Tetragonal HfRhIn5 from first principles

HfRhIn5 was built from ScRhIn5 (P4/mmm) by replacing Sc by Hf.

Structure relaxed by PBEsol in the program VASP. Relaxed separately: the hybrid HSE06 (VASP), the machine-learned potential MACE-MPA-0 and r2SCAN (VASP).

Computing times, on virtual CPUs of a shared Intel Xeon server
Method | k-points | One run
PBEsol (VASP) | 8×8×5 | not given
r2SCAN (VASP) | 8×8×5 | not given
MS1 (VASP) | 8×8×5 | not given
HSEsol (VASP) | 8×8×4 | not given
HSE06 (VASP) | 8×8×4 | not given
MACE-MPA-0 | n/a | under 1 s on 1 CPU
PBEsol+DMFT (w2dynamics) | 8×8×6 | 6.5 min on 8 CPUs
One run is the wall time to compute the 7-atom cell from scratch, at fixed geometry with those k-points, plus any analysis of its bands, orbitals and charges, which differs between methods. HSEsol (VASP) takes its exact exchange from every second k-point along each axis. HSE06 (VASP) takes its exact exchange from every second k-point along each axis. DMFT's k-points and times are for primitive cells, which can have fewer atoms, and one run covers its bands and all the iterations of its loop.

Optical values are for the mean permittivity over polarisations, from direct transitions, broadened by 0.1 eV or more, and lack excitons, local fields and phonons. They have a k-mesh of their own (14×14×8), which can leave them a few per cent off. Free electrons have Gaussian fillings of 0.2 eV here, and an assumed damping of 0.1 eV. In tests on known metals, the reflectance of orange or red light was typically 5 points off, but up to 30 in coloured ones such as copper and gold. In tests on known crystals, the index and extinction at 193 nm were typically 0.1 off, and at times 0.6. HSE06 tends to make a metal's bands too wide and its moments too large, so a GGA is often nearer to measurement. The density of states is a broadened average over interpolated bands, and can be 20% or more from the value at the Fermi level itself.

data_HfRhIn5
_symmetry_space_group_name_H-M 'P4/mmm'
_symmetry_Int_Tables_number 123
_cell_length_a 4.539
_cell_length_b 4.539
_cell_length_c 7.179
_cell_angle_alpha 90
_cell_angle_beta 90
_cell_angle_gamma 90
loop_
_atom_site_label
_atom_site_fract_x
_atom_site_fract_y
_atom_site_fract_z
Hf1 0 0 0
Rh1 0 0 0.5
In1 0.5 0.5 0
In2 0 0.5 0.2923

At 0 K, local-orbital PBEsol in the program SIESTA finds no imaginary vibration at the zone centre.

Property | Method and value
Formation energy (eV/atom) | PBEsol gives −0.235, HSE06 gives −0.321, MACE-MPA-0 gives −0.222, r2SCAN gives −0.284
Volume per atom (Å³) | PBEsol gives 21.13, HSE06 gives 21.41, MACE-MPA-0 gives 22.10, r2SCAN gives 21.57
Reflectance at 589 nm (%) | PBEsol gives 54.5, r2SCAN gives 53.7
Refractive index at 589 nm | PBEsol gives 3.20, r2SCAN gives 3.37
Extinction coefficient at 193 nm | PBEsol gives 2.43, r2SCAN gives 2.44
Bulk modulus (GPa) | MACE-MPA-0 gives 80
Density of states at E_F (states/eV per atom) | PBEsol gives 0.42, HSE06 gives 0.30, r2SCAN gives 0.38
Shear modulus (GPa) | MACE-MPA-0 gives 33
Debye temperature from elasticity (K) | MACE-MPA-0 gives 224

It has no band gap in PBEsol. It has none in HSEsol or HSE06 either. Dynamical mean-field theory (PBEsol+DMFT in w2dynamics; U = 4.5 eV and J = 0.67 eV on Rh d) describes the paramagnet at 600 K. Such results depend on U and J. The paramagnet is a Fermi liquid. It has a mass enhancement of 1.0 and no large unscreened d moment.